Tetragonal Ru4Pt2CoNiAl8 from first principles

This crystal was derived from Ru2RhCoAl4 (P4/mmm; itself made from RuAl by substitution) by replacing Rh by Pt, then replacing 50% of the Co by Ni in an ordered pattern.

Method
Structure relaxed by PBEsol in the program VASP. Relaxed separately: the machine-learned potential PET-OMat-S.

Computing times, on virtual CPUs of a shared AMD EPYC server
Method | k-points | One run
PBEsol (VASP) | 6×6×6 | 3.2 min on 4 CPUs
OFR2 (VASP) | 6×6×6 | 5.3 min on 16 CPUs
HSE06 (VASP) | 6×6×6 | 3.1 h on 16 CPUs
PET-OMat-S | n/a | under 1 s on 1 CPU
One run is the wall time to compute the 16-atom cell from scratch, at fixed geometry with those k-points, plus any analysis of its bands, orbitals and charges, which differs between methods. HSE06 (VASP) takes its exact exchange from every second k-point along each axis.

The density of states is a broadened average over interpolated bands, and can be 20% or more from the value at the Fermi level itself. The spins were started parallel, and another order may lie lower.

Structure
The crystal is tetragonal (I4/mmm). Its primitive cell in extended XYZ format, in Å:
16
Lattice="-4.2318 4.2318 0 -4.2318 -4.2318 0 0 4.2318 5.8331" pbc="T T T"
Al -4.253 -2.116 1.41
Al -4.211 2.116 1.41
Al -4.253 6.348 4.424
Al -4.211 2.116 4.424
Al -6.348 -0.021 1.41
Al -2.116 0.021 1.41
Al -2.116 4.211 4.424
Al -6.348 4.253 4.424
Ni -6.348 2.116 2.917
Co -2.116 2.116 2.917
Ru 0 0 0
Ru -4.232 0 0
Ru -6.348 2.116 0.037
Ru -6.348 2.116 5.796
Pt -4.232 4.232 2.917
Pt -4.232 0 2.917

Properties
Property | Method and value
Formation energy (eV/atom) | PBEsol gives −0.784, PET-OMat-S gives −0.779
Spin moment per atom (μB) | PBEsol gives 0.03
Volume per atom (Å³) | PBEsol gives 13.06, PET-OMat-S gives 13.43
Bulk modulus (GPa) | PET-OMat-S gives 182
Density of states within 0.4 eV of E_F (states/eV per atom) | PBEsol gives 0.39

It has no band gap in PBEsol.

Stability
At 0 K, PET-OMat-S finds no imaginary vibration in a supercell of 64 atoms.